Relaxed structures: W2Mo2S5Se3

A uniaxial stress strained a sheet of W2Mo2S5Se3 in its plane, at right angles to a shortest lattice vector. Positive strain is tensile. The atoms and the rest of the lattice relaxed, so that the only stress is the imposed one.

A sheet of W2Mo2S5Se3, relaxed in optB88-vdW (CP2K):
12
Lattice="11.2383 0 0 0 3.2461 0 0 0 16.3293" pbc="T T F"
S 4.682 1.623 6.486
S 1.847 0 6.557
S 7.486 0 6.551
S 10.297 1.623 6.579
Mo 3.767 0 8.061
Mo 9.355 0 8.124
W 0.929 1.623 8.106
W 6.514 1.623 8.066
S 4.677 1.623 9.613
Se 1.911 0 9.818
Se 7.433 0 9.813
Se 10.298 1.623 9.847

A sheet of W2Mo2S5Se3, +1.2% uniaxial strain in its plane, at right angles to a shortest lattice vector, relaxed in r2SCAN (VASP):
12
Lattice="11.3297 0 0 0 3.2255 0 0 0 16.3293" pbc="T T F"
S 4.718 1.613 6.516
S 1.87 0 6.579
S 7.548 0 6.574
S 10.381 1.613 6.599
Mo 3.795 0 8.069
Mo 9.43 0 8.122
W 0.933 1.613 8.107
W 6.564 1.613 8.073
S 4.714 1.613 9.6
Se 1.924 0 9.788
Se 7.501 0 9.783
Se 10.382 1.613 9.812

A sheet of W2Mo2S5Se3, +1.2% uniaxial strain in its plane, at right angles to a shortest lattice vector, relaxed in PBEsol (VASP):
12
Lattice="11.1784 0 0 0 3.184 0 0 0 16.3293" pbc="T T F"
S 4.651 1.592 6.513
S 1.848 0 6.569
S 7.453 0 6.564
S 10.238 1.592 6.592
Mo 3.741 0 8.069
Mo 9.302 0 8.12
W 0.922 1.592 8.105
W 6.48 1.592 8.072
S 4.648 1.592 9.607
Se 1.9 0 9.798
Se 7.406 0 9.793
Se 10.241 1.592 9.82

A sheet of W2Mo2S5Se3, +1.2% uniaxial strain in its plane, at right angles to a shortest lattice vector, relaxed in optB88-vdW (CP2K):
12
Lattice="11.3734 0 0 0 3.2373 0 0 0 16.3293" pbc="T T F"
S 4.741 1.619 6.491
S 1.872 0 6.562
S 7.575 0 6.557
S 10.423 1.619 6.583
Mo 3.811 0 8.062
Mo 9.465 0 8.123
W 0.936 1.619 8.105
W 6.586 1.619 8.067
S 4.735 1.619 9.611
Se 1.934 0 9.812
Se 7.524 0 9.807
Se 10.424 1.619 9.841

A sheet of W2Mo2S5Se3, +2.4% uniaxial strain in its plane, at right angles to a shortest lattice vector, relaxed in r2SCAN (VASP):
12
Lattice="11.4641 0 0 0 3.2173 0 0 0 16.3293" pbc="T T F"
S 4.776 1.609 6.521
S 1.895 0 6.584
S 7.636 0 6.58
S 10.506 1.609 6.604
Mo 3.839 0 8.069
Mo 9.539 0 8.121
W 0.941 1.609 8.106
W 6.637 1.609 8.074
S 4.772 1.609 9.598
Se 1.947 0 9.781
Se 7.591 0 9.777
Se 10.507 1.609 9.806

A sheet of W2Mo2S5Se3, +2.4% uniaxial strain in its plane, at right angles to a shortest lattice vector, relaxed in PBEsol (VASP):
12
Lattice="11.3109 0 0 0 3.177 0 0 0 16.3293" pbc="T T F"
S 4.709 1.588 6.519
S 1.873 0 6.575
S 7.54 0 6.571
S 10.362 1.588 6.596
Mo 3.784 0 8.07
Mo 9.409 0 8.119
W 0.929 1.588 8.104
W 6.551 1.588 8.073
S 4.705 1.588 9.604
Se 1.923 0 9.791
Se 7.495 0 9.787
Se 10.364 1.588 9.813

A sheet of W2Mo2S5Se3, +2.4% uniaxial strain in its plane, at right angles to a shortest lattice vector, relaxed in optB88-vdW (CP2K):
12
Lattice="11.5083 0 0 0 3.2293 0 0 0 16.3293" pbc="T T F"
S 4.799 1.615 6.496
S 1.897 0 6.567
S 7.664 0 6.563
S 10.549 1.615 6.587
Mo 3.856 0 8.064
Mo 9.575 0 8.122
W 0.944 1.615 8.104
W 6.659 1.615 8.068
S 4.794 1.615 9.609
Se 1.957 0 9.806
Se 7.615 0 9.802
Se 10.549 1.615 9.834

A sheet of W2Mo2S5Se3, +3.6% uniaxial strain in its plane, at right angles to a shortest lattice vector, relaxed in r2SCAN (VASP):
12
Lattice="11.5984 0 0 0 3.2096 0 0 0 16.3293" pbc="T T F"
S 4.834 1.605 6.527
S 1.919 0 6.589
S 7.724 0 6.586
S 10.631 1.605 6.608
Mo 3.884 0 8.07
Mo 9.65 0 8.121
W 0.95 1.605 8.105
W 6.71 1.605 8.075
S 4.83 1.605 9.595
Se 1.969 0 9.775
Se 7.681 0 9.772
Se 10.632 1.605 9.8

A sheet of W2Mo2S5Se3, +3.6% uniaxial strain in its plane, at right angles to a shortest lattice vector, relaxed in PBEsol (VASP):
12
Lattice="11.4435 0 0 0 3.1702 0 0 0 16.3293" pbc="T T F"
S 4.766 1.585 6.524
S 1.898 0 6.58
S 7.627 0 6.577
S 10.485 1.585 6.601
Mo 3.828 0 8.071
Mo 9.518 0 8.118
W 0.937 1.585 8.103
W 6.623 1.585 8.074
S 4.762 1.585 9.601
Se 1.945 0 9.784
Se 7.585 0 9.781
Se 10.487 1.585 9.806

A sheet of W2Mo2S5Se3, +3.6% uniaxial strain in its plane, at right angles to a shortest lattice vector, relaxed in optB88-vdW (CP2K):
12
Lattice="11.6432 0 0 0 3.2215 0 0 0 16.3293" pbc="T T F"
S 4.857 1.611 6.501
S 1.922 0 6.572
S 7.752 0 6.569
S 10.675 1.611 6.592
Mo 3.901 0 8.065
Mo 9.685 0 8.122
W 0.953 1.611 8.102
W 6.732 1.611 8.069
S 4.852 1.611 9.606
Se 1.98 0 9.799
Se 7.705 0 9.796
Se 10.675 1.611 9.828

A sheet of W2Mo2S5Se3, +3.6% uniaxial strain in its plane, at right angles to a shortest lattice vector, other dimensions held, relaxed in r2SCAN (VASP):
12
Lattice="11.5984 0 0 0 3.2342 0 0 0 16.3293" pbc="T T F"
S 4.834 1.617 6.53
S 1.918 0 6.593
S 7.723 0 6.59
S 10.63 1.617 6.612
Mo 3.887 0 8.071
Mo 9.65 0 8.121
W 0.951 1.617 8.105
W 6.711 1.617 8.075
S 4.83 1.617 9.591
Se 1.968 0 9.771
Se 7.681 0 9.768
Se 10.631 1.617 9.796

A sheet of W2Mo2S5Se3, +3.6% uniaxial strain in its plane, at right angles to a shortest lattice vector, other dimensions held, relaxed in PBEsol (VASP):
12
Lattice="11.4435 0 0 0 3.1916 0 0 0 16.3293" pbc="T T F"
S 4.765 1.596 6.528
S 1.897 0 6.584
S 7.626 0 6.581
S 10.485 1.596 6.605
Mo 3.829 0 8.071
Mo 9.519 0 8.118
W 0.939 1.596 8.103
W 6.624 1.596 8.074
S 4.761 1.596 9.597
Se 1.944 0 9.781
Se 7.584 0 9.777
Se 10.487 1.596 9.802

A sheet of W2Mo2S5Se3, +3.6% uniaxial strain in its plane, at right angles to a shortest lattice vector, other dimensions held, relaxed in optB88-vdW (CP2K):
12
Lattice="11.6432 0 0 0 3.2462 0 0 0 16.3293" pbc="T T F"
S 4.857 1.623 6.505
S 1.921 0 6.576
S 7.75 0 6.573
S 10.675 1.623 6.596
Mo 3.903 0 8.065
Mo 9.687 0 8.122
W 0.955 1.623 8.102
W 6.733 1.623 8.069
S 4.851 1.623 9.602
Se 1.979 0 9.796
Se 7.704 0 9.792
Se 10.675 1.623 9.824
